Trigonal RbCuGeF6 from first principles

This crystal was built from RbLiTiF6 (P312) by replacing Ti by Ge, then replacing Li by Cu.

The geometry is from PBEsol (VASP, 520 eV cutoff) under symmetry constraints. Values from the hybrid HSE06 (VASP) and the machine-learned potential PET-MAD-S 1.6 follow a separate relaxation.

Computing times, on virtual CPUs of a shared Intel Xeon server
Method | k-points | One run
PBEsol (VASP) | 5×5×4 | 3.1 min on 1 CPU
r2SCAN (VASP) | 5×5×4 | 4.3 min on 2 CPUs
PBE0 (VASP) | 3×3×3 | 3.4 min on 16 CPUs
HSE06 (VASP) | 3×3×3 | 3.4 min on 16 CPUs
PET-MAD-S 1.6 | n/a | under 1 s on 1 CPU
One run is the wall time to compute the 9-atom cell from scratch, at fixed geometry with those k-points, plus any analysis of its bands, orbitals and charges, which differs between methods. Semilocal runs correct the energies, forces and stresses of PBE0 (VASP) and HSE06 (VASP) for a coarse k-mesh, and a single run's time leaves them out.

A machine-learned potential finds that this structure, once disturbed, distorts and gains at least 8 meV per atom. The HSE06 k-mesh is coarse, which can put its gap about 0.05 eV off.

data_RbCuGeF6
_symmetry_space_group_name_H-M 'P312'
_symmetry_Int_Tables_number 149
_cell_length_a 5.498
_cell_length_b 5.498
_cell_length_c 5.791
_cell_angle_alpha 90
_cell_angle_beta 90
_cell_angle_gamma 120
loop_
_atom_site_label
_atom_site_fract_x
_atom_site_fract_y
_atom_site_fract_z
Cu1 0.3333 0.6667 0.5
F1 0.4028 0.0536 0.3196
Ge1 0.6667 0.3333 0.5
Rb1 0 0 0

Rb has 6 F at 2.79 Å; Cu has 6 F at 2.22 Å; Ge has 6 F at 1.82 Å.

Property | Method and value
Band gap (eV) | PBEsol gives 0.54, HSE06 gives 3.10
Formation energy (eV/atom) | PBEsol gives −2.254, HSE06 gives −2.420, PET-MAD-S 1.6 gives −2.486
Volume per atom (Å³) | PBEsol gives 16.84, HSE06 gives 17.47, PET-MAD-S 1.6 gives 16.99
Bulk modulus (GPa) | PET-MAD-S 1.6 gives 32
Harmonic-mean electron mass (m_e) | PBEsol gives 0.680, HSE06 gives 0.614
Highest TO phonon at Γ (cm⁻¹) | PBEsol gives 556, PET-MAD-S 1.6 gives 586

In PBEsol the gap is direct; the valence edge is mainly Cu d. Local-orbital LDA in the program SIESTA disagrees on the volume per atom, giving 15.27 Å³.

At 0 K, PBEsol finds it unstable, with imaginary vibration at the zone centre (down to 47i cm⁻¹).